Crystal record: La2Pt2GaAs (Imm2)

La2Pt2GaAs was modelled from La2Ni2GaAs (Imm2; itself made from LaAlSi by substitution) by replacing Ni by Pt.

Method
The geometry is from PBEsol (VASP, 450 eV cutoff) under symmetry constraints. Values from the machine-learned potential SevenNet-0 follow a separate relaxation.

Computing times, on virtual CPUs of a shared server
Method | k-points | One run
PBEsol (VASP) | 9×9×9 | 2.4 min on 6 CPUs
SevenNet-0 | n/a | under 1 s on 1 CPU
One run is the wall time to compute the 6-atom cell from scratch, at fixed geometry with those k-points, plus any analysis of its bands, orbitals and charges, which differs between methods.

The density of states is a broadened average over interpolated bands, and can be 20% or more from the value at the Fermi level itself.

Structure
The crystal is orthorhombic (Imm2). Its primitive cell in extended XYZ format, in Å:
6
Lattice="0 4.1208 0 4.1942 0 0 -2.0971 2.0604 -7.7578" pbc="T T T"
Pt 0 4.121 -0.716
Pt 0 2.06 -4.55
Ga 0 4.121 -3.195
As 0 2.06 -7.086
La 2.097 4.121 -5.892
La 2.097 2.06 -1.835

Stability
At 0 K, SevenNet-0 finds no imaginary vibration in a supercell of 24 atoms.

Properties
Property | Method and value
Formation energy (eV/atom) | PBEsol gives −1.140, SevenNet-0 gives −1.188
Volume per atom (Å³) | PBEsol gives 22.35, SevenNet-0 gives 23.11
Bulk modulus (GPa) | SevenNet-0 gives 94
Density of states at E_F (states/eV per atom) | PBEsol gives 0.49

It has no band gap in PBEsol.